Crystal record: LiWO3 (R-3c)

LiWO3 was modelled from LiOsO3 (R-3c) by replacing Os by W.

We optimised the atoms and lattice with plane-wave PBEsol in our DFT code, keeping the symmetry. For comparison we relaxed it with the machine-learned potential SevenNet-l3i5, r2SCAN+D3(BJ) (our DFT code) and PBE (VASP).

Computing times, on virtual CPUs of a shared Intel Xeon (Granite Rapids) server
Method | k-points | One run
PBEsol (our DFT code) | 7×7×7 | 29 s on 1 CPU
PBE (VASP) | 7×7×7 | not given
r2SCAN+D3(BJ) (our DFT code) | 7×7×7 | 23 s on 1 CPU
HSE06 (our DFT code) | 4×4×4 | 2.8 min on 1 CPU
SevenNet-l3i5 | n/a | under 1 s on 1 CPU
One run is the wall time to compute the 10-atom cell from scratch, at fixed geometry with those k-points, plus any analysis of its bands, orbitals and charges, which differs between methods.

A machine-learned potential finds that this structure, once disturbed, distorts and gains at least 6 meV per atom. The density of states is a broadened average over interpolated bands, and can be 20% or more from the value at the Fermi level itself.

The crystal is trigonal (R-3c). Its primitive cell in POSCAR format:
LiWO3
1.0
2.5831 1.4914 4.5039
-2.5831 1.4914 4.5039
0 -2.9827 4.5039
Li O W
2 6 2
Direct
0.25 0.25 0.25
0.75 0.75 0.75
0.8539 0.25 0.6461
0.25 0.6461 0.8539
0.6461 0.8539 0.25
0.75 0.3539 0.1461
0.3539 0.1461 0.75
0.1461 0.75 0.3539
0 0 0
0.5 0.5 0.5

Property | PBEsol | SevenNet-l3i5 | r2SCAN+D3(BJ) | PBE
Formation energy (eV/atom) | −2.181 | n/a | −2.295 | −2.111
Volume per atom (Å³) | 10.41 | 10.99 | 10.30 | 10.71
Bulk modulus (GPa) | 151 | n/a | 166 | n/a
Density of states at E_F (states/eV per atom) | 0.27 | n/a | 0.27 | 0.28
Shear modulus (GPa) | 92 | n/a | 101 | n/a
Highest phonon at Γ (cm⁻¹) | 834 | 621 | 831 | n/a

It has no band gap in PBEsol, and the states at the Fermi level are mainly W d and O p.

At 0 K, PBEsol finds it unstable, with imaginary vibration at the zone centre (down to 119i cm⁻¹).